Relaxed structures: Au2Ag4Cl5Br

In Au2Ag4Cl5Br, every Au atom was replaced by In or Hg. Each began in the structure of Au2Ag4Cl5Br, and the atoms and the lattice relaxed within its symmetry.

Au2Ag4Cl5Br (P3m1), unstable to distortion according to a learned potential, relaxed in PBE (VASP):
{"group": "P3m1", "cell": {"a": 4.385, "c": 20.21}, "sites": [["Ag", "1a", 0, 0, 0.298], ["Ag", "1a", 0, 0, 0.6256], ["Ag", "1c", "2/3", "1/3", 0.1341], ["Ag", "1c", "2/3", "1/3", 0.462], ["Au", "1a", 0, 0, 0.9778], ["Au", "1c", "2/3", "1/3", 0.7968], ["Br", "1a", 0, 0, 0.8272], ["Cl", "1a", 0, 0, 0.1623], ["Cl", "1a", 0, 0, 0.4901], ["Cl", "1c", "2/3", "1/3", 0.3262], ["Cl", "1c", "2/3", "1/3", 0.6547], ["Cl", "1c", "2/3", "1/3", 0.9952]]}

Hg2Ag4Cl5Br (P3m1), held on the lattice of Au2Ag4Cl5Br, relaxed in PBE (VASP):
{"group": "P3m1", "cell": {"a": 4.385, "c": 20.21}, "sites": [["Ag", "1a", 0, 0, 0.3211], ["Ag", "1a", 0, 0, 0.6622], ["Ag", "1c", "2/3", "1/3", 0.1678], ["Ag", "1c", "2/3", "1/3", 0.4776], ["Br", "1a", 0, 0, 0.8624], ["Cl", "1a", 0, 0, 0.1359], ["Cl", "1a", 0, 0, 0.4509], ["Cl", "1c", "2/3", "1/3", 0.0224], ["Cl", "1c", "2/3", "1/3", 0.296], ["Cl", "1c", "2/3", "1/3", 0.6061], ["Hg", "1a", 0, 0, 0.9884], ["Hg", "1c", "2/3", "1/3", 0.7593]]}
